V4NiAs (P4/mcc)

The starting structure is that of Ta4NiP (P4/mcc), with Ta replaced by V, and P replaced by As.

Method
VASP relaxed the atoms and the lattice in PBE, with PBE PAW potentials (V_pv, Ni_pv, As), a 520 eV cutoff, Gaussian smearing of 0.1 eV and 5×5×6 k-points along the computed cell's own vectors. The spins are collinear and spin–orbit coupling is left out, so no moment has an orbital part. An atom's moment is the part within a sphere round it, so the atoms' moments needn't add up to the cell's.

Computing times, on virtual CPUs of a shared server
Method | k-points | Work | Runs | Total CPU time
PBE (VASP) | 5×5×6 | 1 cell of 12 atoms, relaxed | 7 | 7.1 h
A total includes any relaxation, mostly from another method's geometry, and further runs for band edges, spin states, other properties or references, whose cells and meshes can differ.

The PBE formation energy is against the pure elements, each relaxed by the same method, and has no fitted corrections. In a test on known compounds, such values lay typically 0.05 eV per atom from measured enthalpies, and over 0.18 in one case of ten. It doesn't show whether the crystal is stable against other compounds.

Structure
The crystal is tetragonal, P4/mcc (No. 124), with a = 5.773 Å, c = 4.867 Å. These and the sites are of the conventional cell, and the computed one has 12 atoms.

Element | Site | Position | Spin moment in PBE (μB)
V | 8m | 0.3406, 0.1433, 0 | 0.00
Ni | 2a | 0, 0, 1/4 | 0.00
As | 2c | 1/2, 1/2, 1/4 | 0.00

Results
Property | Method and value
Net spin moment of the 12-atom cell | PBE gives 0.00 μB
Formation energy | PBE gives −0.131 eV/atom
Volume | PBE gives 13.52 Å³ per atom

In PBE the state given has no atom with a moment of 0.1 μB or more, and no gap or one of under 0.1 eV. Its spins started with sizes of 2.5 μB on V and 1.5 μB on Ni. The crystal was first relaxed from a start with parallel spins, and two other patterns of signs were then tried at that geometry. Both ended with much the same moments as the first. An order that wasn't tried may lie lower. The relaxation kept the symmetry of the atoms and their starting spins. Any distortions of under 0.02 Å were then averaged out.